Relaxed structures: CrRh3

Films of CrRh3 with (111) faces were cut to different thicknesses. Each has the bulk's composition, and bare surfaces. The in-plane lattice was held at the bulk's, and all atoms relaxed.

The (111) surface of CrRh3 (Pm-3m), 4.3 Å film, spin-polarized, relaxed in r2SCAN (our DFT code) (doubtful):
8
Lattice="5.353 0 0 -2.6765 4.6359 0 0 0 15.1586" pbc="T T F"
Cr 2.677 1.545 6.544
Rh 0 1.56 6.522
Rh -1.326 3.856 6.522
Rh 1.326 3.856 6.522
Rh 1.351 0.78 8.636
Rh 4.002 0.78 8.636
Cr 0 3.091 8.615
Rh 2.677 3.076 8.636

The (111) surface of CrRh3 (Pm-3m), 4.3 Å film, spin-polarized, relaxed in PBEsol (Quantum ESPRESSO):
8
Lattice="5.2919 0 0 -2.6459 4.5829 0 0 0 15.1586" pbc="T T F"
Rh 0 1.552 6.531
Rh -1.302 3.807 6.531
Rh 1.302 3.807 6.531
Cr 2.646 1.528 6.65
Cr 0 3.055 8.509
Rh 1.344 0.776 8.628
Rh 3.948 0.776 8.628
Rh 2.646 3.031 8.628

The (111) surface of CrRh3 (Pm-3m), 4.3 Å film, spin-polarized, relaxed in r2SCAN+rVV10 (our DFT code) (doubtful):
8
Lattice="5.3351 0 0 -2.6675 4.6203 0 0 0 15.1586" pbc="T T F"
Cr 2.668 1.54 6.539
Rh 0 1.554 6.524
Rh -1.322 3.843 6.524
Rh 1.322 3.843 6.524
Rh 1.346 0.777 8.635
Rh 3.989 0.777 8.635
Cr 0 3.08 8.619
Rh 2.668 3.067 8.635

The (111) surface of CrRh3 (Pm-3m), 6.5 Å film, spin-polarized, relaxed in r2SCAN (our DFT code):
12
Lattice="5.353 0 0 -2.6765 4.6359 0 0 0 17.3172" pbc="T T F"
Cr 2.677 1.545 6.503
Rh 0 1.568 6.532
Rh -1.319 3.852 6.532
Rh 1.319 3.852 6.532
Rh 1.338 0.773 8.659
Rh 4.015 0.773 8.659
Cr 0 3.091 8.659
Rh 2.677 3.091 8.659
Cr 0 0 10.814
Rh -1.319 2.329 10.785
Rh 1.319 2.329 10.785
Rh 0 4.613 10.785

The (111) surface of CrRh3 (Pm-3m), 6.5 Å film, spin-polarized, relaxed in PBEsol (Quantum ESPRESSO):
12
Lattice="5.2919 0 0 -2.6459 4.5829 0 0 0 17.3172" pbc="T T F"
Cr 2.646 1.528 6.562
Rh 0 1.558 6.558
Rh -1.297 3.804 6.558
Rh 1.297 3.804 6.558
Rh 1.323 0.764 8.659
Rh 3.969 0.764 8.659
Cr 0 3.055 8.659
Rh 2.646 3.055 8.659
Cr 0 0 10.755
Rh -1.297 2.306 10.759
Rh 1.297 2.306 10.759
Rh 0 4.553 10.759

The (111) surface of CrRh3 (Pm-3m), 6.5 Å film, spin-polarized, relaxed in r2SCAN+rVV10 (our DFT code):
12
Lattice="5.3351 0 0 -2.6675 4.6203 0 0 0 17.3172" pbc="T T F"
Cr 2.668 1.54 6.505
Rh 0 1.562 6.535
Rh -1.315 3.839 6.535
Rh 1.315 3.839 6.535
Rh 1.334 0.77 8.659
Rh 4.001 0.77 8.659
Cr 0 3.08 8.659
Rh 2.668 3.08 8.659
Cr 0 0 10.812
Rh -1.315 2.321 10.782
Rh 1.315 2.321 10.782
Rh 0 4.598 10.782

The (111) surface of CrRh3 (Pm-3m), 8.6 Å film, spin-polarized, relaxed in r2SCAN (our DFT code):
16
Lattice="5.353 0 0 -2.6765 4.6359 0 0 0 19.4758" pbc="T T F"
Cr 2.677 1.545 6.481
Rh 0 1.561 6.516
Rh -1.324 3.855 6.516
Rh 1.324 3.855 6.516
Cr 0 3.091 8.628
Rh 1.331 0.768 8.671
Rh 4.022 0.768 8.671
Rh 2.677 3.099 8.671
Cr 0 0 10.847
Rh -1.331 2.322 10.804
Rh 1.331 2.322 10.804
Rh 0 4.627 10.804
Rh 0 1.529 12.96
Cr 2.677 1.545 12.995
Rh -1.352 3.871 12.96
Rh 1.352 3.871 12.96

The (111) surface of CrRh3 (Pm-3m), 8.6 Å film, spin-polarized, relaxed in PBEsol (Quantum ESPRESSO):
16
Lattice="5.2919 0 0 -2.6459 4.5829 0 0 0 19.4758" pbc="T T F"
Rh 0 1.548 6.545
Rh -1.305 3.809 6.545
Rh 1.305 3.809 6.545
Cr 2.646 1.528 6.576
Cr 0 3.055 8.581
Rh 1.317 0.76 8.684
Rh 3.975 0.76 8.684
Rh 2.646 3.062 8.684
Rh -1.317 2.295 10.792
Rh 1.317 2.295 10.792
Rh 0 4.576 10.792
Cr 0 0 10.895
Rh 0 1.507 12.93
Cr 2.646 1.528 12.9
Rh -1.341 3.829 12.93
Rh 1.341 3.829 12.93

The (111) surface of CrRh3 (Pm-3m), 8.6 Å film, spin-polarized, relaxed in r2SCAN+rVV10 (our DFT code):
16
Lattice="5.3351 0 0 -2.6675 4.6203 0 0 0 19.4758" pbc="T T F"
Cr 2.668 1.54 6.485
Rh 0 1.556 6.522
Rh -1.32 3.842 6.522
Rh 1.32 3.842 6.522
Cr 0 3.08 8.633
Rh 1.327 0.766 8.673
Rh 4.008 0.766 8.673
Rh 2.668 3.088 8.673
Cr 0 0 10.843
Rh -1.327 2.314 10.803
Rh 1.327 2.314 10.803
Rh 0 4.613 10.803
Rh 0 1.524 12.954
Cr 2.668 1.54 12.991
Rh -1.348 3.858 12.954
Rh 1.348 3.858 12.954
